Relaxed structures: CaCu4In

Biaxial strain was applied to CaCu4In in the (110) plane. Positive strain is tensile. The atoms and the rest of the lattice relaxed, so that the only stress is the imposed one.

CaCu4In (F-43m), +1% biaxial strain in the (110) plane, relaxed in r2SCAN (VASP):
{"group": "Imm2", "cell": {"a": 5.048, "b": 5.14, "c": 7.269}, "sites": [["Ca", "2a", 0, 0, 0.9998], ["Cu", "4c", 0.2483, 0, 0.6243], ["Cu", "4d", 0, 0.2476, 0.3748], ["In", "2b", 0, 0.5, 0.7521]]}

CaCu4In (F-43m), +1% biaxial strain in the (110) plane, relaxed in PBEsol (VASP):
{"group": "Imm2", "cell": {"a": 5.014, "b": 5.103, "c": 7.217}, "sites": [["Ca", "2a", 0, 0, 0.9997], ["Cu", "4c", 0.2485, 0, 0.6244], ["Cu", "4d", 0, 0.2478, 0.3748], ["In", "2b", 0, 0.5, 0.7519]]}

CaCu4In (F-43m), +2% biaxial strain in the (110) plane, relaxed in r2SCAN (VASP):
{"group": "Imm2", "cell": {"a": 5.011, "b": 5.191, "c": 7.341}, "sites": [["Ca", "2a", 0, 0, 0.9997], ["Cu", "4c", 0.2482, 0, 0.6243], ["Cu", "4d", 0, 0.2466, 0.3737], ["In", "2b", 0, 0.5, 0.7544]]}

CaCu4In (F-43m), +2% biaxial strain in the (110) plane, relaxed in PBEsol (VASP):
{"group": "Imm2", "cell": {"a": 4.979, "b": 5.154, "c": 7.288}, "sites": [["Ca", "2a", 0, 0, 0.9996], ["Cu", "4c", 0.2483, 0, 0.6244], ["Cu", "4d", 0, 0.2469, 0.3738], ["In", "2b", 0, 0.5, 0.754]]}

CaCu4In (F-43m), +3% biaxial strain in the (110) plane, relaxed in r2SCAN (VASP):
{"group": "Imm2", "cell": {"a": 4.976, "b": 5.242, "c": 7.413}, "sites": [["Ca", "2a", 0, 0, 0.0005], ["Cu", "4c", 0.2481, 0, 0.3756], ["Cu", "4d", 0, 0.2453, 0.6276], ["In", "2b", 0, 0.5, 0.243]]}

CaCu4In (F-43m), +3% biaxial strain in the (110) plane, relaxed in PBEsol (VASP):
{"group": "Imm2", "cell": {"a": 4.944, "b": 5.204, "c": 7.36}, "sites": [["Ca", "2a", 0, 0, 0.0005], ["Cu", "4c", 0.2482, 0, 0.3756], ["Cu", "4d", 0, 0.2459, 0.6274], ["In", "2b", 0, 0.5, 0.2436]]}

CaCu4In (F-43m), +3% biaxial strain in the (110) plane, other dimensions held, relaxed in r2SCAN (GPAW):
{"group": "Imm2", "cell": {"a": 5.094, "b": 5.247, "c": 7.42}, "sites": [["Ca", "2a", 0, 0, 0.9998], ["Cu", "4c", 0.2481, 0, 0.6242], ["Cu", "4d", 0, 0.2465, 0.3738], ["In", "2b", 0, 0.5, 0.7542]]}

CaCu4In (F-43m), +3% biaxial strain in the (110) plane, other dimensions held, relaxed in PBEsol (VASP):
{"group": "Imm2", "cell": {"a": 5.053, "b": 5.204, "c": 7.36}, "sites": [["Ca", "2a", 0, 0, 0.0003], ["Cu", "4c", 0.2483, 0, 0.3757], ["Cu", "4d", 0, 0.2469, 0.6261], ["In", "2b", 0, 0.5, 0.2462]]}
